Monoclinic Mg2Cd4TeSSe4 from first principles

This crystal was modelled from MgCd2SSe2 (Immm; itself made from CdSe by substitution) by replacing 50% of the S by Te in an ordered pattern.

r2SCAN: meta-GGA DFT (our DFT code), gave the structure
HSE06: hybrid DFT (VASP), at the r2SCAN geometry
PBEsol: plane-wave DFT (our DFT code), relaxed for itself
PBEsol0+SOC: hybrid DFT (our DFT code), relaxed for itself

Computing times, on virtual CPUs of a shared Intel Xeon server
Method | k-points | One run
r2SCAN (our DFT code) | 6×5×6 | 3.1 min on 2 CPUs
PBEsol (our DFT code) | 6×5×6 | 3.4 min on 1 CPU
r2SCAN+D3(BJ) (VASP) | 6×5×6 | not given
MN15-L (VASP) | 6×5×6 | not given
HSE06 (VASP) | 6×6×6 | not given
PBEsol0+SOC (our DFT code) | 3×3×3 | 4.7 min on 16 CPUs
One run is the wall time to compute the 12-atom cell from scratch, at fixed geometry with those k-points, plus any analysis of its bands, orbitals and charges, which differs between methods. HSE06 (VASP) takes its exact exchange from every second k-point along each axis. Semilocal runs correct the energies, forces and stresses of PBEsol0+SOC (our DFT code) for a coarse k-mesh, and a single run's time leaves them out.

The formation energy's elemental references include the S8 molecule. PBEsol0 is a global hybrid on PBEsol.

Band gap (eV): r2SCAN gives 0.07, HSE06 gives 0.34, PBEsol gives 0.00
Formation energy (eV/atom): r2SCAN gives −0.862, PBEsol gives −0.683
Volume per atom (Å³): r2SCAN gives 22.69, PBEsol gives 22.08, PBEsol0+SOC gives 21.89
Bulk modulus (GPa): PBEsol gives 66
Shear modulus (GPa): PBEsol gives 33
Debye temperature from elasticity (K): PBEsol gives 277

At 0 K, r2SCAN finds a vibration that is very soft or unstable.

Monoclinic, C2/m (No. 12), with a = 6.942 Å, b = 12.020 Å, c = 6.919 Å, β = 109.4°
Mg 4i (0.725, 0, 0.262)
Te 2a (0, 0, 0)
S 2d (0, 1/2, 1/2)
Se 4g (0, 0.3403, 0), 4h (0, 0.1621, 1/2)
Cd 8j (0.262, 0.1708, 0.256)

Mg has 1 S at 2.62, 4 Se at 2.74 to 2.84 and 1 Te at 3.04 Å; Cd has 1 S at 2.82, 4 Se at 2.78 to 2.91 and 1 Te at 2.92 Å.